Relaxed structures: TaSn3Se8

Biaxial strain was applied to a sheet of TaSn3Se8 in its plane. Positive strain is tensile. Only the atoms relaxed in the strained cells.

A sheet of TaSn3Se8, relaxed in r2SCAN (VASP):
12
Lattice="7.6263 0 0 0 6.6667 0 0 0 16.2226" pbc="T T F"
Se 3.813 4.468 6.535
Se 1.814 1.059 6.566
Se 5.812 1.059 6.566
Se 0 4.564 6.579
Ta 0 0 8.111
Sn 3.813 0 8.111
Sn 1.903 3.333 8.111
Sn 5.723 3.333 8.111
Se 0 2.102 9.643
Se 3.813 2.199 9.687
Se 1.814 5.608 9.656
Se 5.812 5.608 9.656

A sheet of TaSn3Se8, relaxed in PBEsol (VASP):
12
Lattice="7.5523 0 0 0 6.6184 0 0 0 16.2226" pbc="T T F"
Se 3.776 4.436 6.522
Se 1.787 1.045 6.556
Se 5.766 1.045 6.556
Se 0 4.537 6.568
Ta 0 0 8.111
Sn 3.776 0 8.111
Sn 1.883 3.309 8.111
Sn 5.669 3.309 8.111
Se 0 2.081 9.655
Se 3.776 2.183 9.7
Se 1.787 5.574 9.667
Se 5.766 5.574 9.667

A sheet of TaSn3Se8, +1% biaxial strain in its plane, relaxed in r2SCAN (VASP):
12
Lattice="7.7027 0 0 0 6.7334 0 0 0 16.2226" pbc="T T F"
Se 1.829 1.069 6.579
Se 5.873 1.069 6.579
Se 3.851 4.518 6.553
Se 0 4.618 6.592
Ta 0 0 8.111
Sn 3.851 0 8.111
Sn 1.919 3.367 8.111
Sn 5.784 3.367 8.111
Se 0 2.116 9.631
Se 1.829 5.665 9.643
Se 5.873 5.665 9.643
Se 3.851 2.215 9.67

A sheet of TaSn3Se8, +1% biaxial strain in its plane, relaxed in PBEsol (VASP):
12
Lattice="7.6283 0 0 0 6.6846 0 0 0 16.2226" pbc="T T F"
Se 3.814 4.485 6.54
Se 1.802 1.054 6.57
Se 5.827 1.054 6.57
Se 0 4.589 6.581
Ta 0 0 8.111
Sn 3.814 0 8.111
Sn 1.899 3.342 8.111
Sn 5.729 3.342 8.111
Se 0 2.095 9.642
Se 3.814 2.2 9.682
Se 1.802 5.631 9.653
Se 5.827 5.631 9.653

A sheet of TaSn3Se8, +2% biaxial strain in its plane, relaxed in r2SCAN (VASP):
12
Lattice="7.779 0 0 0 6.8 0 0 0 16.2226" pbc="T T F"
Se 1.845 1.078 6.592
Se 5.934 1.078 6.592
Se 3.889 4.569 6.571
Se 0 4.672 6.605
Ta 0 0 8.111
Sn 3.889 0 8.111
Sn 1.935 3.4 8.111
Sn 5.844 3.4 8.111
Se 0 2.128 9.618
Se 1.845 5.722 9.63
Se 5.934 5.722 9.63
Se 3.889 2.231 9.652

A sheet of TaSn3Se8, +2% biaxial strain in its plane, relaxed in PBEsol (VASP):
12
Lattice="7.7038 0 0 0 6.7508 0 0 0 16.2226" pbc="T T F"
Se 1.817 1.063 6.584
Se 5.887 1.063 6.584
Se 3.852 4.535 6.559
Se 0 4.642 6.594
Ta 0 0 8.111
Sn 3.852 0 8.111
Sn 1.915 3.375 8.111
Sn 5.789 3.375 8.111
Se 0 2.109 9.628
Se 1.817 5.687 9.638
Se 5.887 5.687 9.638
Se 3.852 2.216 9.663

A sheet of TaSn3Se8, +3% biaxial strain in its plane, relaxed in r2SCAN (VASP):
12
Lattice="7.8553 0 0 0 6.8667 0 0 0 16.2226" pbc="T T F"
Se 1.86 1.087 6.605
Se 5.995 1.087 6.605
Se 3.928 4.621 6.589
Se 0 4.725 6.618
Ta 0 0 8.111
Sn 3.928 0 8.111
Sn 1.95 3.433 8.111
Sn 5.905 3.433 8.111
Se 0 2.141 9.605
Se 3.928 2.245 9.634
Se 1.86 5.78 9.617
Se 5.995 5.78 9.617

A sheet of TaSn3Se8, +3% biaxial strain in its plane, relaxed in PBEsol (VASP):
12
Lattice="7.7793 0 0 0 6.817 0 0 0 16.2226" pbc="T T F"
Se 1.831 1.072 6.599
Se 5.948 1.072 6.599
Se 3.89 4.583 6.578
Se 0 4.694 6.607
Ta 0 0 8.111
Sn 3.89 0 8.111
Sn 1.93 3.408 8.111
Sn 5.849 3.408 8.111
Se 0 2.123 9.615
Se 3.89 2.234 9.644
Se 1.831 5.745 9.624
Se 5.948 5.745 9.624
